Relaxed structures: Ga2AlB3N6

In Ga2AlB3N6, every Ga atom was replaced by Sc or In. Each began in the structure of Ga2AlB3N6, and the atoms and the lattice relaxed within its symmetry.

Sc2AlB3N6 (P-6), held on the lattice of Ga2AlB3N6, relaxed in PBE+D3(BJ) (VASP):
{"group": "P-6", "cell": {"a": 4.916, "c": 6.801}, "sites": [["Al", "1a", 0, 0, 0], ["B", "1c", "1/3", "2/3", 0], ["B", "1d", "1/3", "2/3", 0.5], ["B", "1f", "2/3", "1/3", 0.5], ["N", "3j", 0.073, 0.7035, 0], ["N", "3k", 0.4189, 0.0003, 0.5], ["Sc", "1b", 0, 0, 0.5], ["Sc", "1e", "2/3", "1/3", 0]]}
